Relaxed structures: Ca3SiO

A uniaxial stress strained Ca3SiO along [010]. Positive strain is tensile. The atoms and the rest of the lattice relaxed, so that the only stress is the imposed one.

Ca3SiO (Imma), relaxed in SOGGA (VASP):
{"group": "Imma", "cell": {"a": 6.584, "b": 9.309, "c": 6.602}, "sites": [["Ca", "4e", 0, 0.25, 0.0318], ["Ca", "8g", 0.25, 0.0161, 0.75], ["O", "4a", 0, 0, 0], ["Si", "4e", 0, 0.25, 0.5005]]}

Ca3SiO (Imma), -1% uniaxial strain along [010], relaxed in HSE06 (VASP):
{"group": "Imma", "cell": {"a": 6.664, "b": 9.319, "c": 6.692}, "sites": [["Ca", "4e", 0, 0.25, 0.0381], ["Ca", "8g", 0.25, 0.0191, 0.75], ["O", "4a", 0, 0, 0], ["Si", "4e", 0, 0.25, 0.4998]]}

Ca3SiO (Imma), -1% uniaxial strain along [010], relaxed in PBEsol (VASP):
{"group": "Imma", "cell": {"a": 6.603, "b": 9.229, "c": 6.63}, "sites": [["Ca", "4e", 0, 0.25, 0.0371], ["Ca", "8g", 0.25, 0.0185, 0.75], ["O", "4a", 0, 0, 0], ["Si", "4e", 0, 0.25, 0.4998]]}

Ca3SiO (Imma), -1% uniaxial strain along [010], relaxed in r2SCAN (VASP):
{"group": "Imma", "cell": {"a": 6.66, "b": 9.314, "c": 6.69}, "sites": [["Ca", "4e", 0, 0.25, 0.0387], ["Ca", "8g", 0.25, 0.0193, 0.75], ["O", "4a", 0, 0, 0], ["Si", "4e", 0, 0.25, 0.4998]]}

Ca3SiO (Imma), -1% uniaxial strain along [010], relaxed in SOGGA (VASP):
{"group": "Imma", "cell": {"a": 6.594, "b": 9.216, "c": 6.617}, "sites": [["Ca", "4e", 0, 0.25, 0.0334], ["Ca", "8g", 0.25, 0.0166, 0.75], ["O", "4a", 0, 0, 0], ["Si", "4e", 0, 0.25, 0.4996]]}

Ca3SiO (Imma), -0.5% uniaxial strain along [010], relaxed in HSE06 (VASP):
{"group": "Imma", "cell": {"a": 6.658, "b": 9.366, "c": 6.685}, "sites": [["Ca", "4e", 0, 0.25, 0.0376], ["Ca", "8g", 0.25, 0.019, 0.75], ["O", "4a", 0, 0, 0], ["Si", "4e", 0, 0.25, 0.5003]]}

Ca3SiO (Imma), -0.5% uniaxial strain along [010], relaxed in PBEsol (VASP):
{"group": "Imma", "cell": {"a": 6.597, "b": 9.275, "c": 6.622}, "sites": [["Ca", "4e", 0, 0.25, 0.0364], ["Ca", "8g", 0.25, 0.0183, 0.75], ["O", "4a", 0, 0, 0], ["Si", "4e", 0, 0.25, 0.5003]]}

Ca3SiO (Imma), -0.5% uniaxial strain along [010], relaxed in r2SCAN (VASP):
{"group": "Imma", "cell": {"a": 6.655, "b": 9.361, "c": 6.683}, "sites": [["Ca", "4e", 0, 0.25, 0.0382], ["Ca", "8g", 0.25, 0.0193, 0.75], ["O", "4a", 0, 0, 0], ["Si", "4e", 0, 0.25, 0.5004]]}

Ca3SiO (Imma), -0.5% uniaxial strain along [010], relaxed in SOGGA (VASP):
{"group": "Imma", "cell": {"a": 6.589, "b": 9.263, "c": 6.609}, "sites": [["Ca", "4e", 0, 0.25, 0.0324], ["Ca", "8g", 0.25, 0.0163, 0.75], ["O", "4a", 0, 0, 0], ["Si", "4e", 0, 0.25, 0.5001]]}

Ca3SiO (Imma), +0.5% uniaxial strain along [010], relaxed in HSE06 (VASP):
{"group": "Imma", "cell": {"a": 6.649, "b": 9.46, "c": 6.671}, "sites": [["Ca", "4e", 0, 0.25, 0.037], ["Ca", "8g", 0.25, 0.019, 0.75], ["O", "4a", 0, 0, 0], ["Si", "4e", 0, 0.25, 0.5013]]}

Ca3SiO (Imma), +0.5% uniaxial strain along [010], relaxed in PBEsol (VASP):
{"group": "Imma", "cell": {"a": 6.587, "b": 9.369, "c": 6.607}, "sites": [["Ca", "4e", 0, 0.25, 0.0359], ["Ca", "8g", 0.25, 0.0184, 0.75], ["O", "4a", 0, 0, 0], ["Si", "4e", 0, 0.25, 0.5013]]}

Ca3SiO (Imma), +0.5% uniaxial strain along [010], relaxed in r2SCAN (VASP):
{"group": "Imma", "cell": {"a": 6.646, "b": 9.456, "c": 6.669}, "sites": [["Ca", "4e", 0, 0.25, 0.0381], ["Ca", "8g", 0.25, 0.0196, 0.75], ["O", "4a", 0, 0, 0], ["Si", "4e", 0, 0.25, 0.5015]]}

Ca3SiO (Imma), +0.5% uniaxial strain along [010], relaxed in SOGGA (VASP):
{"group": "Imma", "cell": {"a": 6.578, "b": 9.356, "c": 6.595}, "sites": [["Ca", "4e", 0, 0.25, 0.0312], ["Ca", "8g", 0.25, 0.0159, 0.75], ["O", "4a", 0, 0, 0], ["Si", "4e", 0, 0.25, 0.5009]]}

Ca3SiO (Imma), +1% uniaxial strain along [010], relaxed in HSE06 (VASP):
{"group": "Imma", "cell": {"a": 6.644, "b": 9.507, "c": 6.664}, "sites": [["Ca", "4e", 0, 0.25, 0.0371], ["Ca", "8g", 0.25, 0.0192, 0.75], ["O", "4a", 0, 0, 0], ["Si", "4e", 0, 0.25, 0.5019]]}

Ca3SiO (Imma), +1% uniaxial strain along [010], relaxed in PBEsol (VASP):
{"group": "Imma", "cell": {"a": 6.582, "b": 9.415, "c": 6.6}, "sites": [["Ca", "4e", 0, 0.25, 0.0357], ["Ca", "8g", 0.25, 0.0184, 0.75], ["O", "4a", 0, 0, 0], ["Si", "4e", 0, 0.25, 0.5018]]}

Ca3SiO (Imma), +1% uniaxial strain along [010], relaxed in r2SCAN (VASP):
{"group": "Imma", "cell": {"a": 6.641, "b": 9.503, "c": 6.663}, "sites": [["Ca", "4e", 0, 0.25, 0.0381], ["Ca", "8g", 0.25, 0.0197, 0.75], ["O", "4a", 0, 0, 0], ["Si", "4e", 0, 0.25, 0.502]]}

Ca3SiO (Imma), +1% uniaxial strain along [010], relaxed in SOGGA (VASP):
{"group": "Imma", "cell": {"a": 6.574, "b": 9.402, "c": 6.588}, "sites": [["Ca", "4e", 0, 0.25, 0.031], ["Ca", "8g", 0.25, 0.016, 0.75], ["O", "4a", 0, 0, 0], ["Si", "4e", 0, 0.25, 0.5014]]}

Ca3SiO (Imma), +1% uniaxial strain along [010], other dimensions held, relaxed in HSE06 (VASP):
{"group": "Imma", "cell": {"a": 6.654, "b": 9.507, "c": 6.678}, "sites": [["Ca", "4e", 0, 0.25, 0.0374], ["Ca", "8g", 0.25, 0.0193, 0.75], ["O", "4a", 0, 0, 0], ["Si", "4e", 0, 0.25, 0.5017]]}

Ca3SiO (Imma), +1% uniaxial strain along [010], other dimensions held, relaxed in PBEsol (VASP):
{"group": "Imma", "cell": {"a": 6.592, "b": 9.415, "c": 6.614}, "sites": [["Ca", "4e", 0, 0.25, 0.0365], ["Ca", "8g", 0.25, 0.0188, 0.75], ["O", "4a", 0, 0, 0], ["Si", "4e", 0, 0.25, 0.5017]]}

Ca3SiO (Imma), +1% uniaxial strain along [010], other dimensions held, relaxed in r2SCAN (VASP):
{"group": "Imma", "cell": {"a": 6.65, "b": 9.503, "c": 6.676}, "sites": [["Ca", "4e", 0, 0.25, 0.0388], ["Ca", "8g", 0.25, 0.0201, 0.75], ["O", "4a", 0, 0, 0], ["Si", "4e", 0, 0.25, 0.5019]]}

Ca3SiO (Imma), +1% uniaxial strain along [010], other dimensions held, relaxed in SOGGA (VASP):
{"group": "Imma", "cell": {"a": 6.584, "b": 9.402, "c": 6.602}, "sites": [["Ca", "4e", 0, 0.25, 0.0315], ["Ca", "8g", 0.25, 0.0162, 0.75], ["O", "4a", 0, 0, 0], ["Si", "4e", 0, 0.25, 0.5013]]}
